Relaxed structures: TaNb2VO10

In TaNb2VO10, every V atom was replaced by P, As or Sb. Each began in the structure of TaNb2VO10, and the atoms and the lattice relaxed within its symmetry.

TaNb2VO10 (Pm), relaxed in vdW-DF-C09 (SIESTA):
{"group": "Pm", "cell": {"a": 3.933, "b": 3.771, "c": 12.676, "beta": 90.04}, "sites": [["Nb", "1a", 0.9296, 0, 0.8453], ["Nb", "1b", 0.0579, 0.5, 0.3616], ["O", "1a", 0.001, 0, 0.3185], ["O", "1a", 0.0102, 0, 0.6754], ["O", "1a", 0.4721, 0, 0.8451], ["O", "1a", 0.4805, 0, 0.1493], ["O", "1a", 0.9845, 0, 0.9957], ["O", "1b", 0.0077, 0.5, 0.5116], ["O", "1b", 0.5034, 0.5, 0.6515], ["O", "1b", 0.5171, 0.5, 0.3597], ["O", "1b", 0.9938, 0.5, 0.8048], ["O", "1b", 0.9963, 0.5, 0.1879], ["Ta", "1a", 0.9509, 0, 0.1452], ["V", "1b", 0.095, 0.5, 0.6486]]}

TaNb2PO10 (Pm), unstable to distortion according to a learned potential, relaxed in r2SCAN (VASP):
{"group": "Pm", "cell": {"a": 4.034, "b": 3.753, "c": 12.079, "beta": 90.65}, "sites": [["Nb", "1a", 0.9074, 0, 0.1671], ["Nb", "1b", 0.0637, 0.5, 0.6279], ["O", "1a", 0.044, 0, 0.331], ["O", "1a", 0.473, 0, 0.1566], ["O", "1a", 0.479, 0, 0.8501], ["O", "1a", 0.9838, 0, 0.0098], ["O", "1a", 0.9923, 0, 0.6717], ["O", "1b", 0.501, 0.5, 0.6291], ["O", "1b", 0.5031, 0.5, 0.3485], ["O", "1b", 0.9887, 0.5, 0.2225], ["O", "1b", 0.9919, 0.5, 0.809], ["O", "1b", 0.998, 0.5, 0.471], ["P", "1b", 0.1444, 0.5, 0.3523], ["Ta", "1a", 0.9295, 0, 0.8534]]}

TaNb2PO10 (Pm), unstable to distortion according to a learned potential, relaxed in PBEsol (GPAW):
{"group": "Pm", "cell": {"a": 4.007, "b": 3.735, "c": 12.122, "beta": 90.53}, "sites": [["Nb", "1a", 0.9077, 0, 0.1653], ["Nb", "1b", 0.0639, 0.5, 0.6288], ["O", "1a", 0.0379, 0, 0.33], ["O", "1a", 0.4741, 0, 0.1561], ["O", "1a", 0.4784, 0, 0.8507], ["O", "1a", 0.9844, 0, 0.0096], ["O", "1a", 0.9917, 0, 0.6728], ["O", "1b", 0.5003, 0.5, 0.6305], ["O", "1b", 0.5066, 0.5, 0.3487], ["O", "1b", 0.9886, 0.5, 0.2195], ["O", "1b", 0.9945, 0.5, 0.8085], ["O", "1b", 0.9974, 0.5, 0.4738], ["P", "1b", 0.1398, 0.5, 0.3523], ["Ta", "1a", 0.9347, 0, 0.8532]]}

TaNb2PO10 (Pm), unstable to distortion according to a learned potential, relaxed in vdW-DF-C09 (SIESTA):
{"group": "Pm", "cell": {"a": 3.984, "b": 3.741, "c": 12.219, "beta": 90.38}, "sites": [["Nb", "1a", 0.9117, 0, 0.1646], ["Nb", "1b", 0.0612, 0.5, 0.6293], ["O", "1a", 0.0322, 0, 0.3302], ["O", "1a", 0.465, 0, 0.1557], ["O", "1a", 0.4746, 0, 0.8498], ["O", "1a", 0.9818, 0, 0.0084], ["O", "1a", 0.9918, 0, 0.6743], ["O", "1b", 0.5106, 0.5, 0.6312], ["O", "1b", 0.5124, 0.5, 0.3479], ["O", "1b", 0.9912, 0.5, 0.2187], ["O", "1b", 0.9941, 0.5, 0.8089], ["O", "1b", 0.997, 0.5, 0.4744], ["P", "1b", 0.1415, 0.5, 0.3531], ["Ta", "1a", 0.9349, 0, 0.8534]]}

TaNb2AsO10 (Pm), relaxed in r2SCAN (VASP):
{"group": "Pm", "cell": {"a": 3.91, "b": 3.767, "c": 12.638, "beta": 90.03}, "sites": [["As", "1b", 0.0955, 0.5, 0.3526], ["Nb", "1a", 0.9278, 0, 0.1543], ["Nb", "1b", 0.0511, 0.5, 0.6352], ["O", "1a", 0.011, 0, 0.323], ["O", "1a", 0.4745, 0, 0.1507], ["O", "1a", 0.4824, 0, 0.8526], ["O", "1a", 0.9856, 0, 0.005], ["O", "1a", 0.9963, 0, 0.6799], ["O", "1b", 0.0015, 0.5, 0.4871], ["O", "1b", 0.5078, 0.5, 0.6413], ["O", "1b", 0.5197, 0.5, 0.3495], ["O", "1b", 0.9952, 0.5, 0.2038], ["O", "1b", 0.9953, 0.5, 0.8116], ["Ta", "1a", 0.9562, 0, 0.8534]]}

TaNb2AsO10 (Pm), relaxed in PBEsol (GPAW):
{"group": "Pm", "cell": {"a": 3.896, "b": 3.767, "c": 12.637, "beta": 90.05}, "sites": [["As", "1b", 0.0888, 0.5, 0.3522], ["Nb", "1a", 0.9278, 0, 0.1523], ["Nb", "1b", 0.053, 0.5, 0.636], ["O", "1a", 0.0071, 0, 0.3212], ["O", "1a", 0.4767, 0, 0.1505], ["O", "1a", 0.4825, 0, 0.8528], ["O", "1a", 0.9863, 0, 0.0043], ["O", "1a", 0.9959, 0, 0.6801], ["O", "1b", 0.0011, 0.5, 0.4894], ["O", "1b", 0.5066, 0.5, 0.6432], ["O", "1b", 0.522, 0.5, 0.3544], ["O", "1b", 0.9955, 0.5, 0.2006], ["O", "1b", 0.9959, 0.5, 0.811], ["Ta", "1a", 0.9607, 0, 0.852]]}

TaNb2AsO10 (Pm), relaxed in vdW-DF-C09 (SIESTA):
{"group": "Pm", "cell": {"a": 3.92, "b": 3.782, "c": 12.734, "beta": 90.2}, "sites": [["As", "1b", 0.1029, 0.5, 0.6455], ["Nb", "1a", 0.927, 0, 0.8485], ["Nb", "1b", 0.0561, 0.5, 0.3613], ["O", "1a", 0.4685, 0, 0.8494], ["O", "1a", 0.4781, 0, 0.1491], ["O", "1a", 0.9822, 0, 0.9972], ["O", "1a", 0.9973, 0, 0.6782], ["O", "1a", 0.9982, 0, 0.3179], ["O", "1b", 0.0024, 0.5, 0.5086], ["O", "1b", 0.5159, 0.5, 0.355], ["O", "1b", 0.5304, 0.5, 0.6512], ["O", "1b", 0.9948, 0.5, 0.1878], ["O", "1b", 0.9955, 0.5, 0.8028], ["Ta", "1a", 0.9507, 0, 0.1474]]}

TaNb2SbO10 (Pm), relaxed in PBEsol (GPAW):
{"group": "Pm", "cell": {"a": 3.874, "b": 3.839, "c": 12.945, "beta": 90.08}, "sites": [["Nb", "1a", 0.9487, 0, 0.143], ["Nb", "1b", 0.0541, 0.5, 0.6434], ["O", "1a", 0.0039, 0, 0.6849], ["O", "1a", 0.0046, 0, 0.3132], ["O", "1a", 0.4902, 0, 0.1474], ["O", "1a", 0.4904, 0, 0.8533], ["O", "1a", 0.9949, 0, 0.0002], ["O", "1b", 0, 0.5, 0.815], ["O", "1b", 0.0097, 0.5, 0.5015], ["O", "1b", 0.5099, 0.5, 0.3549], ["O", "1b", 0.5124, 0.5, 0.6532], ["O", "1b", 0.9963, 0.5, 0.1888], ["Sb", "1b", 0.0115, 0.5, 0.3514], ["Ta", "1a", 0.9734, 0, 0.8498]]}

TaNb2SbO10 (Pm), relaxed in vdW-DF-C09 (SIESTA):
{"group": "Pm", "cell": {"a": 3.895, "b": 3.862, "c": 13.089, "beta": 90.05}, "sites": [["Nb", "1a", 0.9545, 0, 0.1396], ["Nb", "1b", 0.0513, 0.5, 0.6452], ["O", "1a", 0.0036, 0, 0.6864], ["O", "1a", 0.0059, 0, 0.3078], ["O", "1a", 0.4871, 0, 0.8507], ["O", "1a", 0.4873, 0, 0.1459], ["O", "1a", 0.9944, 0, 0.997], ["O", "1b", 0.011, 0.5, 0.5037], ["O", "1b", 0.5125, 0.5, 0.3666], ["O", "1b", 0.5172, 0.5, 0.6562], ["O", "1b", 0.9971, 0.5, 0.1851], ["O", "1b", 0.9992, 0.5, 0.8158], ["Sb", "1b", 0.0141, 0.5, 0.3519], ["Ta", "1a", 0.9648, 0, 0.8484]]}

TaNb2PO10 (Pm), held on the lattice of TaNb2VO10, relaxed in r2SCAN (VASP):
{"group": "Pm", "cell": {"a": 3.951, "b": 3.771, "c": 12.67, "beta": 90.04}, "sites": [["Nb", "1a", 0.9318, 0, 0.1655], ["Nb", "1b", 0.0411, 0.5, 0.6263], ["O", "1a", 0.0238, 0, 0.3271], ["O", "1a", 0.4836, 0, 0.1556], ["O", "1a", 0.4908, 0, 0.8526], ["O", "1a", 0.9882, 0, 0.0091], ["O", "1a", 0.9899, 0, 0.6723], ["O", "1b", 0.4917, 0.5, 0.3483], ["O", "1b", 0.4924, 0.5, 0.6273], ["O", "1b", 0.9887, 0.5, 0.2229], ["O", "1b", 0.9946, 0.5, 0.4722], ["O", "1b", 0.9975, 0.5, 0.8085], ["P", "1b", 0.1234, 0.5, 0.3544], ["Ta", "1a", 0.9624, 0, 0.8578]]}

TaNb2PO10 (Pm), held on the lattice of TaNb2VO10, relaxed in PBEsol (GPAW):
{"group": "Pm", "cell": {"a": 3.946, "b": 3.765, "c": 12.606, "beta": 90.01}, "sites": [["Nb", "1a", 0.9286, 0, 0.1638], ["Nb", "1b", 0.045, 0.5, 0.6281], ["O", "1a", 0.021, 0, 0.3266], ["O", "1a", 0.4846, 0, 0.1551], ["O", "1a", 0.4896, 0, 0.8525], ["O", "1a", 0.9884, 0, 0.0087], ["O", "1a", 0.9904, 0, 0.674], ["O", "1b", 0.4919, 0.5, 0.6296], ["O", "1b", 0.4951, 0.5, 0.3488], ["O", "1b", 0.9885, 0.5, 0.2199], ["O", "1b", 0.9946, 0.5, 0.4751], ["O", "1b", 0.998, 0.5, 0.8078], ["P", "1b", 0.1204, 0.5, 0.3541], ["Ta", "1a", 0.9639, 0, 0.8561]]}

TaNb2PO10 (Pm), held on the lattice of TaNb2VO10, relaxed in vdW-DF-C09 (SIESTA):
{"group": "Pm", "cell": {"a": 3.934, "b": 3.77, "c": 12.675, "beta": 90.04}, "sites": [["Nb", "1a", 0.9333, 0, 0.8373], ["Nb", "1b", 0.0405, 0.5, 0.3712], ["O", "1a", 0.0171, 0, 0.6732], ["O", "1a", 0.4762, 0, 0.8454], ["O", "1a", 0.4858, 0, 0.1486], ["O", "1a", 0.9857, 0, 0.9924], ["O", "1a", 0.9911, 0, 0.3243], ["O", "1b", 0.5007, 0.5, 0.369], ["O", "1b", 0.5017, 0.5, 0.6519], ["O", "1b", 0.9906, 0.5, 0.7815], ["O", "1b", 0.9957, 0.5, 0.5241], ["O", "1b", 0.9961, 0.5, 0.1917], ["P", "1b", 0.1235, 0.5, 0.6452], ["Ta", "1a", 0.9621, 0, 0.144]]}
